Relaxed structures: GaSe

The amount of Bi in GaSe was varied, by putting it in place of one Se atom in cells of 32 and 8 atoms. In each cell the atoms and the lattice relaxed.

Bi substituting for Se in GaSe (P63/mmc), 6.25% Bi, spin-polarized, relaxed in PBE+D3(BJ):
{"group": "P3m1", "cell": {"a": 7.577, "c": 16.041}, "sites": [["Bi", "1a", 0, 0, 0.9265], ["Ga", "1a", 0, 0, 0.1772], ["Ga", "1a", 0, 0, 0.3295], ["Ga", "1c", "2/3", "1/3", 0.6701], ["Ga", "1c", "2/3", "1/3", 0.823], ["Ga", "3d", 0.1623, 0.3247, 0.8214], ["Ga", "3d", 0.1669, 0.3338, 0.669], ["Ga", "3d", 0.5006, 0.0011, 0.3292], ["Ga", "3d", 0.5011, 0.0022, 0.1766], ["Se", "1a", 0, 0, 0.5958], ["Se", "1c", "2/3", "1/3", 0.102], ["Se", "1c", "2/3", "1/3", 0.4025], ["Se", "3d", 0.0026, 0.5013, 0.8928], ["Se", "3d", 0.1669, 0.3338, 0.4015], ["Se", "3d", 0.1671, 0.3342, 0.1044], ["Se", "3d", 0.5006, 0.0012, 0.5961]]}

Bi substituting for Se in GaSe (P63/mmc), 25% Bi, relaxed in PBE+D3(BJ):
8
Lattice="3.7608 0 0 -1.8804 3.257 0 0 0 16.6936" pbc="T T T"
Se 1.88 1.086 1.872
Ga 0 2.171 3.064
Ga 0 2.171 5.507
Se 1.88 1.086 6.683
Se 0 2.171 9.85
Ga 1.88 1.086 11.042
Ga 1.88 1.086 13.485
Bi 0 2.171 15.272
